Relaxed structures: ZrInSn

In ZrInSn, every Zr atom was replaced by Sc, Ti or Hf. Each began in the structure of ZrInSn, and the atoms and the lattice relaxed within its symmetry.

ZrInSn (Cmcm), relaxed in PBEsol (VASP):
{"group": "Cmcm", "cell": {"a": 4.137, "b": 15.374, "c": 4.167}, "sites": [["In", "4c", 0, 0.2467, 0.25], ["Sn", "4c", 0, 0.4285, 0.75], ["Zr", "4c", 0, 0.0919, 0.75]]}

ScInSn (Cmcm), relaxed in PBEsol (VASP):
{"group": "Cmcm", "cell": {"a": 4.249, "b": 15.213, "c": 4.178}, "sites": [["In", "4c", 0, 0.2544, 0.75], ["Sc", "4c", 0, 0.0886, 0.25], ["Sn", "4c", 0, 0.4276, 0.25]]}

TiInSn (Cmcm), relaxed in PBEsol (VASP):
{"group": "Cmcm", "cell": {"a": 4.026, "b": 14.782, "c": 4.076}, "sites": [["In", "4c", 0, 0.247, 0.25], ["Sn", "4c", 0, 0.4278, 0.75], ["Ti", "4c", 0, 0.0893, 0.75]]}

HfInSn (Cmcm), relaxed in PBEsol (VASP):
{"group": "Cmcm", "cell": {"a": 4.126, "b": 15.199, "c": 4.153}, "sites": [["Hf", "4c", 0, 0.0906, 0.75], ["In", "4c", 0, 0.2469, 0.25], ["Sn", "4c", 0, 0.4275, 0.75]]}

TiInSn (Cmcm), held on the lattice of ZrInSn, relaxed in r2SCAN (VASP):
{"group": "Cmcm", "cell": {"a": 4.172, "b": 15.583, "c": 4.199}, "sites": [["In", "4c", 0, 0.2441, 0.25], ["Sn", "4c", 0, 0.4292, 0.75], ["Ti", "4c", 0, 0.0891, 0.75]]}

TiInSn (Cmcm), held on the lattice of ZrInSn, relaxed in PBEsol (VASP):
{"group": "Cmcm", "cell": {"a": 4.137, "b": 15.374, "c": 4.167}, "sites": [["In", "4c", 0, 0.2457, 0.25], ["Sn", "4c", 0, 0.4287, 0.75], ["Ti", "4c", 0, 0.0898, 0.75]]}
